Relaxed structures: CoPSe

Films of CoPSe with (001) faces were cut to different thicknesses. Each has the bulk's composition, and bare surfaces. The in-plane lattice was held at the bulk's, and all atoms relaxed.

CoPSe (Pbca), relaxed in r2SCAN:
{"group": "Pbca", "cell": {"a": 5.576, "b": 5.66, "c": 11.191}, "sites": [["Co", "8c", 0.0133, 0.1786, 0.1199], ["P", "8c", 0.1265, 0.6806, 0.5648], ["Se", "8c", 0.1181, 0.0703, 0.3237]]}

The (001) surface of CoPSe (Pbca), 5.5 Å film, relaxed in r2SCAN:
12
Lattice="5.5765 0 0 0 5.6599 0 0 0 16.9288" pbc="T T F"
Se 3.463 2.752 6.555
Se 4.902 5.582 6.555
Co 0.001 2 7.347
Co 2.787 4.83 7.347
P 2.045 1.237 7.59
P 0.743 4.067 7.59
P 4.833 1.593 9.339
P 3.532 4.423 9.339
Co 2.789 0.83 9.581
Co 5.576 3.66 9.581
Se 0.675 0.078 10.374
Se 2.114 2.908 10.374

The (001) surface of CoPSe (Pbca), 5.5 Å film, relaxed in PBEsol:
12
Lattice="5.5212 0 0 0 5.5957 0 0 0 16.9288" pbc="T T F"
Se 3.444 2.788 6.58
Se 4.837 5.586 6.58
Co 5.508 2.03 7.385
Co 2.774 4.828 7.385
P 1.996 1.261 7.58
P 0.764 4.059 7.58
P 4.757 1.536 9.349
P 3.525 4.334 9.349
Co 2.747 0.768 9.543
Co 0.013 3.566 9.543
Se 0.684 0.009 10.348
Se 2.077 2.807 10.348

The (001) surface of CoPSe (Pbca), 11.1 Å film, relaxed in r2SCAN:
24
Lattice="5.5765 0 0 0 5.6599 0 0 0 22.4599" pbc="T T F"
Se 3.462 2.554 6.506
Se 4.903 5.384 6.506
Co 0.023 1.819 7.221
Co 2.765 4.648 7.221
P 2.086 1.062 7.65
P 0.702 3.892 7.65
P 4.846 1.769 9.202
P 3.519 4.599 9.202
Co 2.861 0.951 9.77
Co 5.504 3.781 9.77
Se 0.664 0.335 10.398
Se 2.124 3.165 10.398
Se 3.452 0.335 12.061
Se 4.913 3.165 12.061
Co 0.073 0.951 12.69
Co 2.715 3.781 12.69
P 2.058 1.769 13.258
P 0.731 4.599 13.258
P 4.874 1.062 14.81
P 3.49 3.892 14.81
Co 2.812 1.819 15.238
Co 5.553 4.648 15.238
Se 0.674 2.554 15.954
Se 2.115 5.384 15.954

The (001) surface of CoPSe (Pbca), 11.1 Å film, relaxed in PBEsol:
24
Lattice="5.5212 0 0 0 5.5957 0 0 0 22.4599" pbc="T T F"
Se 3.449 2.604 6.587
Se 4.833 5.402 6.587
Co 0.016 1.856 7.301
Co 2.744 4.654 7.301
P 2.036 1.097 7.686
P 0.724 3.895 7.686
P 4.761 1.698 9.238
P 3.521 4.496 9.238
Co 2.821 0.882 9.794
Co 5.461 3.68 9.794
Se 0.663 0.256 10.426
Se 2.098 3.054 10.426
Se 3.423 0.256 12.034
Se 4.859 3.054 12.034
Co 0.06 0.882 12.666
Co 2.7 3.68 12.666
P 2.001 1.698 13.222
P 0.76 4.496 13.222
P 4.797 1.097 14.774
P 3.485 3.895 14.774
Co 2.777 1.856 15.158
Co 5.505 4.654 15.158
Se 0.688 2.604 15.873
Se 2.072 5.402 15.873

The (001) surface of CoPSe (Pbca), 16.6 Å film, relaxed in r2SCAN:
36
Lattice="5.5765 0 0 0 5.6599 0 0 0 27.9909" pbc="T T F"
Se 3.462 2.639 6.473
Se 4.903 5.469 6.473
Co 0.023 1.903 7.187
Co 2.765 4.733 7.187
P 2.086 1.146 7.617
P 0.702 3.976 7.617
P 4.847 1.847 9.168
P 3.517 4.677 9.168
Co 2.861 1.03 9.737
Co 5.504 3.86 9.737
Se 0.665 0.411 10.367
Se 2.124 3.241 10.367
Se 3.448 0.406 12.023
Se 4.917 3.236 12.023
Co 0.076 1.016 12.655
Co 2.713 3.846 12.655
P 2.083 1.812 13.27
P 0.706 4.642 13.27
P 4.871 1.018 14.721
P 3.494 3.848 14.721
Co 2.864 1.814 15.336
Co 5.501 4.644 15.336
Se 0.66 2.424 15.968
Se 2.129 5.254 15.968
Se 3.453 2.419 17.624
Se 4.912 5.249 17.624
Co 0.073 1.8 18.254
Co 2.715 4.63 18.254
P 2.059 0.983 18.823
P 0.729 3.813 18.823
P 4.874 1.684 20.374
P 3.491 4.513 20.374
Co 2.812 0.927 20.804
Co 5.553 3.757 20.804
Se 0.673 0.19 21.518
Se 2.115 3.02 21.518

The (001) surface of CoPSe (Pbca), 16.6 Å film, relaxed in PBEsol:
36
Lattice="5.5212 0 0 0 5.5957 0 0 0 27.9909" pbc="T T F"
Se 4.833 0.003 6.592
Se 3.449 2.801 6.592
Co 0.014 2.051 7.31
Co 2.746 4.849 7.31
P 2.034 1.291 7.684
P 0.726 4.089 7.684
P 4.762 1.856 9.241
P 3.519 4.654 9.241
Co 2.821 1.042 9.793
Co 5.461 3.839 9.793
Se 0.665 0.412 10.427
Se 2.095 3.209 10.427
Se 3.417 0.398 12.03
Se 4.865 3.196 12.03
Co 0.07 1.016 12.659
Co 2.691 3.814 12.659
P 2.04 1.81 13.287
P 0.72 4.607 13.287
P 4.801 0.988 14.703
P 3.481 3.786 14.703
Co 2.83 1.782 15.332
Co 5.451 4.579 15.332
Se 0.656 2.399 15.961
Se 2.104 5.197 15.961
Se 3.426 2.386 17.564
Se 4.856 5.184 17.564
Co 0.061 1.756 18.198
Co 2.7 4.554 18.198
P 2.002 0.942 18.75
P 0.759 3.74 18.75
P 4.795 1.507 20.307
P 3.487 4.305 20.307
Co 2.775 0.747 20.681
Co 5.507 3.544 20.681
Se 2.072 2.795 21.399
Se 0.688 5.593 21.399
